Relaxed structures: InAl2Sb3

One point defect at a time was put into InAl2Sb3: Al-on-Sb antisite (site 2 of 6); Sb vacancy (site 4 of 6); In interstitial. The perfect cell has 36 atoms. Its lattice was held, and the atoms relaxed.

InAl2Sb3 (P3m1), relaxed in PBEsol (VASP):
{"group": "P3m1", "cell": {"a": 4.43, "c": 21.89}, "sites": [["Al", "1a", 0, 0, 0.1667], ["Al", "1b", "1/3", "2/3", 0.0048], ["Al", "1b", "1/3", "2/3", 0.3289], ["Al", "1b", "1/3", "2/3", 0.6671], ["In", "1a", 0, 0, 0.4965], ["In", "1a", 0, 0, 0.8345], ["Sb", "1a", 0, 0, 0.044], ["Sb", "1a", 0, 0, 0.3678], ["Sb", "1a", 0, 0, 0.7057], ["Sb", "1b", "1/3", "2/3", 0.2063], ["Sb", "1b", "1/3", "2/3", 0.545], ["Sb", "1b", "1/3", "2/3", 0.8829]]}

A neutral Al-on-Sb antisite (site 2 of 6) in InAl2Sb3 (P3m1), 36-atom cell, relaxed in PBEsol (VASP):
{"group": "P31m", "cell": {"a": 7.673, "c": 21.89}, "sites": [["Al", "1a", 0, 0, 0.108], ["Al", "1a", 0, 0, 0.3337], ["Al", "1a", 0, 0, 0.6723], ["Al", "1a", 0, 0, 0.9932], ["Al", "2b", "1/3", "2/3", 0.3329], ["Al", "2b", "1/3", "2/3", 0.671], ["Al", "2b", "1/3", "2/3", 0.9963], ["Al", "3c", 0, 0.3356, 0.8331], ["In", "3c", 0, 0.3074, 0.1658], ["In", "3c", 0, 0.3335, 0.5044], ["Sb", "1a", 0, 0, 0.4556], ["Sb", "1a", 0, 0, 0.7948], ["Sb", "2b", "1/3", "2/3", 0.1193], ["Sb", "2b", "1/3", "2/3", 0.455], ["Sb", "2b", "1/3", "2/3", 0.7929], ["Sb", "3c", 0, 0.3328, 0.6326], ["Sb", "3c", 0, 0.3334, 0.2946], ["Sb", "3c", 0, 0.3354, 0.9553]]}

A neutral Sb vacancy (site 4 of 6) in InAl2Sb3 (P3m1), 36-atom cell, relaxed in PBEsol (VASP):
{"group": "P31m", "cell": {"a": 7.673, "c": 21.89}, "sites": [["Al", "1a", 0, 0, 0.3528], ["Al", "1a", 0, 0, 0.6712], ["Al", "1a", 0, 0, 0.9933], ["Al", "2b", "1/3", "2/3", 0.3415], ["Al", "2b", "1/3", "2/3", 0.6602], ["Al", "2b", "1/3", "2/3", 0.998], ["Al", "3c", 0, 0.3378, 0.83], ["In", "3c", 0, 0.2605, 0.4898], ["In", "3c", 0, 0.3269, 0.1728], ["Sb", "1a", 0, 0, 0.117], ["Sb", "1a", 0, 0, 0.7943], ["Sb", "2b", "1/3", "2/3", 0.1224], ["Sb", "2b", "1/3", "2/3", 0.4628], ["Sb", "2b", "1/3", "2/3", 0.7866], ["Sb", "3c", 0, 0.323, 0.6232], ["Sb", "3c", 0, 0.3273, 0.3032], ["Sb", "3c", 0, 0.3368, 0.9553]]}

A neutral In interstitial in InAl2Sb3 (P3m1), 36-atom cell, relaxed in PBEsol (VASP):
{"group": "P31m", "cell": {"a": 7.673, "c": 21.89}, "sites": [["Al", "3c", 0, 0.3216, 0.3369], ["Al", "3c", 0, 0.3297, 0.9912], ["Al", "3c", 0, 0.3329, 0.6723], ["Al", "3c", 0, 0.6656, 0.8321], ["In", "1a", 0, 0, 0.2193], ["In", "3c", 0, 0.6254, 0.1638], ["In", "3c", 0, 0.6662, 0.5061], ["Sb", "3c", 0, 0.298, 0.1134], ["Sb", "3c", 0, 0.3321, 0.4578], ["Sb", "3c", 0, 0.3325, 0.7945], ["Sb", "3c", 0, 0.6537, 0.2961], ["Sb", "3c", 0, 0.6643, 0.9546], ["Sb", "3c", 0, 0.666, 0.6343]]}
